Tetragonal NaLiLu2O4 from first principles

The starting structure is that of LiLuO2 (I4_1/amd), with half of the Li replaced by Na in one ordered arrangement.

Method
PBEsol: plane-wave DFT (VASP), gave the structure
HSE06@PBE: hybrid DFT (GPAW), at the PBEsol geometry
MACE-MPA-0: machine-learned potential, relaxed for itself
PBE: all-electron DFT (Elk), at the PBEsol geometry

Computing times, on virtual CPUs of a shared server
Method | k-points | One run
PBEsol (VASP) | 6×6×6 | not given
PBE (Elk) | 6×6×6 | not given
rSCAN (GPAW) | 6×6×6 | 11 min on 2 CPUs
HSE06@PBE (GPAW) | 3×3×3 | 3.1 min on 2 CPUs
MACE-MPA-0 | n/a | under 1 s on 1 CPU
One run is the wall time to compute the 8-atom cell from scratch, at fixed geometry with those k-points, plus any analysis of its bands, orbitals and charges, which differs between methods.

PBEsol (VASP): With the Lu_3 pseudopotential, Lu's bonds to O and F come out up to about 1% shorter than in all-electron runs with the same functional, and volumes up to 4% smaller.

Structure
The crystal is tetragonal, I-4m2 (No. 119), with a = 4.399 Å, c = 9.878 Å. Its sites are Li 2d (1/2, 0, 1/4); O 4e (0, 0, 0.224), 4f (0, 1/2, 0.028); Na 2b (0, 0, 1/2); Lu 2a (0, 0, 0), 2c (0, 1/2, 1/4). Na has 4 O at 2.22 Å; Li has 4 O at 2.21 Å; Lu has 6 O at 2.20 to 2.22 Å.

Properties
Property | Method and value
Band gap (eV) | PBEsol gives 4.52, HSE06@PBE gives 6.33, PBE gives 4.08
Formation energy (eV/atom) | PBEsol gives −3.048, MACE-MPA-0 gives −3.080
Volume per atom (Å³) | PBEsol gives 11.95, MACE-MPA-0 gives 12.46
Mean static permittivity | PBEsol gives 22.4
Bulk modulus (GPa) | PBEsol gives 120, MACE-MPA-0 gives 106
Harmonic-mean electron mass (m_e) | PBEsol gives 0.400
Mean electronic permittivity | PBEsol gives 3.74
Shear modulus (GPa) | PBEsol gives 73, MACE-MPA-0 gives 66

In PBEsol the gap is direct; the valence edge is mainly O p; the conduction edge is mainly Lu s and O s. In ABINIT, PBEsol gives a band gap of 3.89 eV.

Stability
At 0 K, PBEsol finds no imaginary vibration at the zone centre.